Relaxed structures: Ti3Ta4SiC4

One point defect at a time was put into Ti3Ta4SiC4: Si-on-C antisite (site 2 of 4); Ti vacancy (site 2 of 3); Ta-on-Ti antisite (site 3 of 3). The perfect cell has 48 atoms. Its lattice was held, and the atoms relaxed.

A neutral Si-on-C antisite (site 2 of 4) in Ti3Ta4SiC4 (P3m1), 48-atom cell, relaxed in r2SCAN:
{"group": "P3m1", "cell": {"a": 6.166, "c": 18.757}, "sites": [["C", "1b", "1/3", "2/3", 0.4187], ["C", "1c", "2/3", "1/3", 0.559], ["C", "1c", "2/3", "1/3", 0.9385], ["C", "3d", 0.1655, 0.331, 0.9407], ["C", "3d", 0.1667, 0.3334, 0.5593], ["C", "3d", 0.3321, 0.1661, 0.4191], ["C", "3d", 0.3323, 0.1661, 0.0795], ["Si", "1a", 0, 0, 0.2563], ["Si", "1b", "1/3", "2/3", 0.0768], ["Si", "3d", 0.5069, 0.0138, 0.2546], ["Ta", "1a", 0, 0, 0.4887], ["Ta", "1a", 0, 0, 0.7456], ["Ta", "1b", "1/3", "2/3", 0.8772], ["Ta", "1c", "2/3", "1/3", 0.1428], ["Ta", "3d", 0.0001, 0.5001, 0.7478], ["Ta", "3d", 0.0005, 0.5003, 0.4887], ["Ta", "3d", 0.1583, 0.3165, 0.1517], ["Ta", "3d", 0.3295, 0.1647, 0.8747], ["Ti", "1a", 0, 0, 0.0123], ["Ti", "1b", "1/3", "2/3", 0.6208], ["Ti", "1c", "2/3", "1/3", 0.3605], ["Ti", "3d", 0.167, 0.334, 0.3582], ["Ti", "3d", 0.3337, 0.1669, 0.6205], ["Ti", "3d", 0.51, 0.0199, 0.0063]]}

A neutral Si-on-C antisite (site 2 of 4) in Ti3Ta4SiC4 (P3m1), 48-atom cell, relaxed in PBEsol:
{"group": "P3m1", "cell": {"a": 6.123, "c": 18.658}, "sites": [["C", "1b", "1/3", "2/3", 0.4191], ["C", "1c", "2/3", "1/3", 0.56], ["C", "1c", "2/3", "1/3", 0.9378], ["C", "3d", 0.1656, 0.3312, 0.9406], ["C", "3d", 0.1667, 0.3333, 0.5602], ["C", "3d", 0.3321, 0.1661, 0.0787], ["C", "3d", 0.3322, 0.1661, 0.4194], ["Si", "1a", 0, 0, 0.2568], ["Si", "1b", "1/3", "2/3", 0.0753], ["Si", "3d", 0.506, 0.0119, 0.2549], ["Ta", "1a", 0, 0, 0.4893], ["Ta", "1a", 0, 0, 0.7454], ["Ta", "1b", "1/3", "2/3", 0.8766], ["Ta", "1c", "2/3", "1/3", 0.1424], ["Ta", "3d", 0.0004, 0.5002, 0.4893], ["Ta", "3d", 0.0006, 0.5003, 0.7472], ["Ta", "3d", 0.1581, 0.3163, 0.1512], ["Ta", "3d", 0.3296, 0.1648, 0.8742], ["Ti", "1a", 0, 0, 0.0117], ["Ti", "1b", "1/3", "2/3", 0.621], ["Ti", "1c", "2/3", "1/3", 0.361], ["Ti", "3d", 0.167, 0.334, 0.359], ["Ti", "3d", 0.3337, 0.1668, 0.6208], ["Ti", "3d", 0.5106, 0.0213, 0.0054]]}

A neutral Ti vacancy (site 2 of 3) in Ti3Ta4SiC4 (P3m1), 48-atom cell, relaxed in r2SCAN:
{"group": "P3m1", "cell": {"a": 6.166, "c": 18.757}, "sites": [["C", "1a", 0, 0, 0.5574], ["C", "1a", 0, 0, 0.9431], ["C", "1c", "2/3", "1/3", 0.0792], ["C", "1c", "2/3", "1/3", 0.4162], ["C", "3d", 0.0005, 0.5002, 0.943], ["C", "3d", 0.1677, 0.3354, 0.0792], ["C", "3d", 0.1697, 0.3395, 0.4183], ["C", "3d", 0.5002, 0.0005, 0.5582], ["Si", "1b", "1/3", "2/3", 0.2541], ["Si", "3d", 0.3144, 0.1572, 0.2533], ["Ta", "1a", 0, 0, 0.1436], ["Ta", "1b", "1/3", "2/3", 0.4906], ["Ta", "1b", "1/3", "2/3", 0.7512], ["Ta", "1c", "2/3", "1/3", 0.878], ["Ta", "3d", 0.1663, 0.3327, 0.8783], ["Ta", "3d", 0.329, 0.1645, 0.4856], ["Ta", "3d", 0.3398, 0.1699, 0.7481], ["Ta", "3d", 0.5005, 0.0009, 0.1448], ["Ti", "1b", "1/3", "2/3", 0.0118], ["Ti", "1c", "2/3", "1/3", 0.6192], ["Ti", "3d", 0.0051, 0.5026, 0.3586], ["Ti", "3d", 0.1653, 0.3306, 0.6199], ["Ti", "3d", 0.3334, 0.1667, 0.0121]]}

A neutral Ti vacancy (site 2 of 3) in Ti3Ta4SiC4 (P3m1), 48-atom cell, relaxed in PBEsol:
{"group": "P3m1", "cell": {"a": 6.123, "c": 18.658}, "sites": [["C", "1a", 0, 0, 0.5584], ["C", "1a", 0, 0, 0.943], ["C", "1c", "2/3", "1/3", 0.0783], ["C", "1c", "2/3", "1/3", 0.4167], ["C", "3d", 0.0003, 0.5002, 0.943], ["C", "3d", 0.1676, 0.3353, 0.0784], ["C", "3d", 0.1685, 0.3371, 0.4179], ["C", "3d", 0.5001, 0.0002, 0.5589], ["Si", "1b", "1/3", "2/3", 0.2543], ["Si", "3d", 0.3153, 0.1576, 0.2541], ["Ta", "1a", 0, 0, 0.1432], ["Ta", "1b", "1/3", "2/3", 0.4905], ["Ta", "1b", "1/3", "2/3", 0.7499], ["Ta", "1c", "2/3", "1/3", 0.8778], ["Ta", "3d", 0.1665, 0.3329, 0.8779], ["Ta", "3d", 0.3297, 0.1648, 0.4863], ["Ta", "3d", 0.3369, 0.1685, 0.7481], ["Ta", "3d", 0.5004, 0.0009, 0.1442], ["Ti", "1b", "1/3", "2/3", 0.0113], ["Ti", "1c", "2/3", "1/3", 0.6197], ["Ti", "3d", 0.0048, 0.5024, 0.3592], ["Ti", "3d", 0.1656, 0.3312, 0.6202], ["Ti", "3d", 0.3334, 0.1667, 0.0117]]}

A neutral Ta-on-Ti antisite (site 3 of 3) in Ti3Ta4SiC4 (P3m1), 48-atom cell, relaxed in r2SCAN:
{"group": "P3m1", "cell": {"a": 6.166, "c": 18.757}, "sites": [["C", "1b", "1/3", "2/3", 0.0794], ["C", "1b", "1/3", "2/3", 0.4176], ["C", "1c", "2/3", "1/3", 0.5586], ["C", "1c", "2/3", "1/3", 0.943], ["C", "3d", 0.1667, 0.3334, 0.5586], ["C", "3d", 0.1674, 0.3349, 0.9428], ["C", "3d", 0.3332, 0.1666, 0.4177], ["C", "3d", 0.3358, 0.1679, 0.0797], ["Si", "1a", 0, 0, 0.2522], ["Si", "3d", 0.5006, 0.0011, 0.2524], ["Ta", "1a", 0, 0, 0.012], ["Ta", "1a", 0, 0, 0.4878], ["Ta", "1a", 0, 0, 0.7487], ["Ta", "1b", "1/3", "2/3", 0.8786], ["Ta", "1c", "2/3", "1/3", 0.1446], ["Ta", "3d", 0.0001, 0.5, 0.4877], ["Ta", "3d", 0.1671, 0.3343, 0.1457], ["Ta", "3d", 0.3345, 0.1672, 0.8776], ["Ta", "3d", 0.5006, 0.0013, 0.7484], ["Ti", "1b", "1/3", "2/3", 0.6203], ["Ti", "1c", "2/3", "1/3", 0.3571], ["Ti", "3d", 0.0002, 0.5001, 0.0123], ["Ti", "3d", 0.1667, 0.3333, 0.3569], ["Ti", "3d", 0.3333, 0.1666, 0.6203]]}

A neutral Ta-on-Ti antisite (site 3 of 3) in Ti3Ta4SiC4 (P3m1), 48-atom cell, relaxed in PBEsol:
{"group": "P3m1", "cell": {"a": 6.123, "c": 18.658}, "sites": [["C", "1b", "1/3", "2/3", 0.0785], ["C", "1b", "1/3", "2/3", 0.418], ["C", "1c", "2/3", "1/3", 0.5595], ["C", "1c", "2/3", "1/3", 0.9428], ["C", "3d", 0.1667, 0.3334, 0.5595], ["C", "3d", 0.1678, 0.3355, 0.9425], ["C", "3d", 0.3333, 0.1666, 0.418], ["C", "3d", 0.3363, 0.1682, 0.0791], ["Si", "1a", 0, 0, 0.2526], ["Si", "3d", 0.5002, 0.0003, 0.2528], ["Ta", "1a", 0, 0, 0.0114], ["Ta", "1a", 0, 0, 0.4883], ["Ta", "1a", 0, 0, 0.7484], ["Ta", "1b", "1/3", "2/3", 0.8778], ["Ta", "1c", "2/3", "1/3", 0.1444], ["Ta", "3d", 0, 0.5, 0.4883], ["Ta", "3d", 0.1671, 0.3343, 0.145], ["Ta", "3d", 0.3345, 0.1672, 0.8771], ["Ta", "3d", 0.5004, 0.0008, 0.7479], ["Ti", "1b", "1/3", "2/3", 0.6206], ["Ti", "1c", "2/3", "1/3", 0.3577], ["Ti", "3d", 0.0002, 0.5001, 0.0117], ["Ti", "3d", 0.1666, 0.3333, 0.3577], ["Ti", "3d", 0.3333, 0.1666, 0.6206]]}
